Relaxed structures: Pb2BiNbO6

Hydrostatic pressure was applied to Pb2BiNbO6. The atoms and the lattice relaxed at each pressure.

Pb2BiNbO6 (Pmm2), unstable to distortion according to a learned potential, relaxed in r2SCAN+rVV10 (VASP):
{"group": "Pmm2", "cell": {"a": 3.925, "b": 7.927, "c": 5.325}, "sites": [["Bi", "1c", 0.5, 0, 0.3688], ["Nb", "1d", 0.5, 0.5, 0.4099], ["O", "1a", 0, 0, 0.5638], ["O", "1b", 0, 0.5, 0.4967], ["O", "1c", 0.5, 0, 0.9478], ["O", "1d", 0.5, 0.5, 0.0744], ["O", "2h", 0.5, 0.271, 0.5441], ["Pb", "2g", 0, 0.2284, 0.835]]}

Pb2BiNbO6 (Pmm2), at 2 GPa, relaxed in r2SCAN+rVV10 (VASP):
{"group": "Pmm2", "cell": {"a": 3.926, "b": 7.888, "c": 5.181}, "sites": [["Bi", "1c", 0.5, 0, 0.3722], ["Nb", "1d", 0.5, 0.5, 0.4073], ["O", "1a", 0, 0, 0.5654], ["O", "1b", 0, 0.5, 0.4933], ["O", "1c", 0.5, 0, 0.9409], ["O", "1d", 0.5, 0.5, 0.0614], ["O", "2h", 0.5, 0.2718, 0.5465], ["Pb", "2g", 0, 0.2299, 0.8431]]}

Pb2BiNbO6 (Pmm2), at 2 GPa, relaxed in rev-vdW-DF2 (VASP):
{"group": "Pmm2", "cell": {"a": 3.94, "b": 7.912, "c": 5.26}, "sites": [["Bi", "1c", 0.5, 0, 0.3728], ["Nb", "1d", 0.5, 0.5, 0.4056], ["O", "1a", 0, 0, 0.567], ["O", "1b", 0, 0.5, 0.4875], ["O", "1c", 0.5, 0, 0.9479], ["O", "1d", 0.5, 0.5, 0.063], ["O", "2h", 0.5, 0.2726, 0.5464], ["Pb", "2g", 0, 0.231, 0.8415]]}

Pb2BiNbO6 (Pmm2), at 4 GPa, relaxed in r2SCAN+rVV10 (VASP):
{"group": "Pmm2", "cell": {"a": 3.929, "b": 7.862, "c": 5.048}, "sites": [["Bi", "1c", 0.5, 0, 0.3753], ["Nb", "1d", 0.5, 0.5, 0.4061], ["O", "1a", 0, 0, 0.566], ["O", "1b", 0, 0.5, 0.4915], ["O", "1c", 0.5, 0, 0.9331], ["O", "1d", 0.5, 0.5, 0.0503], ["O", "2h", 0.5, 0.2724, 0.5484], ["Pb", "2g", 0, 0.2308, 0.8502]]}

Pb2BiNbO6 (Pmm2), at 4 GPa, relaxed in rev-vdW-DF2 (VASP):
{"group": "Pmm2", "cell": {"a": 3.94, "b": 7.879, "c": 5.122}, "sites": [["Bi", "1c", 0.5, 0, 0.3758], ["Nb", "1d", 0.5, 0.5, 0.4039], ["O", "1a", 0, 0, 0.5682], ["O", "1b", 0, 0.5, 0.4848], ["O", "1c", 0.5, 0, 0.9405], ["O", "1d", 0.5, 0.5, 0.0512], ["O", "2h", 0.5, 0.2731, 0.5484], ["Pb", "2g", 0, 0.2322, 0.8492]]}

Pb2BiNbO6 (Pmm2), at 6 GPa, relaxed in r2SCAN+rVV10 (VASP):
{"group": "Pmm2", "cell": {"a": 3.934, "b": 7.851, "c": 4.922}, "sites": [["Bi", "1c", 0.5, 0, 0.3783], ["Nb", "1d", 0.5, 0.5, 0.4062], ["O", "1a", 0, 0, 0.5659], ["O", "1b", 0, 0.5, 0.4919], ["O", "1c", 0.5, 0, 0.9243], ["O", "1d", 0.5, 0.5, 0.0407], ["O", "2h", 0.5, 0.2726, 0.5496], ["Pb", "2g", 0, 0.2314, 0.8565]]}

Pb2BiNbO6 (Pmm2), at 6 GPa, relaxed in rev-vdW-DF2 (VASP):
{"group": "Pmm2", "cell": {"a": 3.942, "b": 7.86, "c": 4.996}, "sites": [["Bi", "1c", 0.5, 0, 0.3782], ["Nb", "1d", 0.5, 0.5, 0.4035], ["O", "1a", 0, 0, 0.5684], ["O", "1b", 0, 0.5, 0.4846], ["O", "1c", 0.5, 0, 0.9325], ["O", "1d", 0.5, 0.5, 0.0414], ["O", "2h", 0.5, 0.2733, 0.5498], ["Pb", "2g", 0, 0.2328, 0.8557]]}
